Cubic NbWMo2 from first principles

This crystal was derived from TaWMo2 (F-43m; itself made from W by substitution) by replacing Ta by Nb.

How was it computed?
Quantum ESPRESSO relaxed the cell in PBEsol, with GBRV 1.5 ultrasoft PBEsol pseudopotentials, cutoffs of 50 Ry for the orbitals and 400 Ry for the density, and Gaussian smearing of 0.1 eV. A copy was also relaxed with the machine-learned potential PET-MAD-S 1.6.

Computing times, on virtual CPUs of a shared server
Method | k-points | One run
PBEsol (Quantum ESPRESSO) | 10×10×10 | 94 s on 2 CPUs
revTPSS (VASP) | 10×10×10 | not given
PET-MAD-S 1.6 | n/a | under 1 s on 1 CPU
One run is the wall time to compute the 4-atom cell from scratch, at fixed geometry with those k-points, plus any analysis of its bands, orbitals and charges, which differs between methods.

The plasma energy is the unscreened one, from the bands' slopes on the Fermi surface, which was sampled on a fine grid of its own, and not on the k-mesh. It is not the plasmon's energy, which is shifted by transitions between bands. Among metals that have been measured, Drude fits to optical data mostly come within 10% of such values for simple and noble metals. They are up to about 40% lower for transition metals and their compounds, and lower still for strongly correlated ones. Spin-orbit coupling can matter with W: in tests on metals with 5d elements, it lowered the plasma energy by 5% typically and 17% at most. The product ρλ of resistivity and mean free path follows from the Fermi surface alone, which was sampled on a fine grid of its own, and not on the k-mesh. It assumes one mean free path λ for all electrons, and gives neither ρ nor λ by itself. The smaller it is, the less resistivity a thin film's or wire's surfaces add. As a guide to real films it is rough: among metals that have been measured, fits to resistivity against thickness match it for some, and are larger for most, at times tenfold. Spin-orbit coupling can matter with W: in tests on W and Pt, it raised ρλ by 10 to 25%.

Where are the atoms?
The crystal is cubic (F-43m). Its primitive cell in extended XYZ format, in Å:
4
Lattice="0 3.1643 3.1643 3.1643 0 3.1643 3.1643 3.1643 0" pbc="T T T"
Mo 0 0 0
Mo 4.746 4.746 4.746
Nb 3.164 3.164 3.164
W 1.582 1.582 1.582

What does the calculation predict?
Method | Formation energy (eV/atom) | Volume per atom (Å³) | Drude plasma energy (mean over directions), in eV | Resistivity times mean free path, ρλ (mean over directions), in 10⁻¹⁶ Ω m²
PBEsol | −0.074 | 15.84 | 7.49 | 7.39
PET-MAD-S 1.6 | −0.020 | 16.31 | n/a | n/a

It has no band gap in PBEsol, and the states at the Fermi level are mainly Mo d and W d.

What is known of its stability?
At 0 K, PET-MAD-S 1.6 finds no imaginary vibration in a supercell of 32 atoms.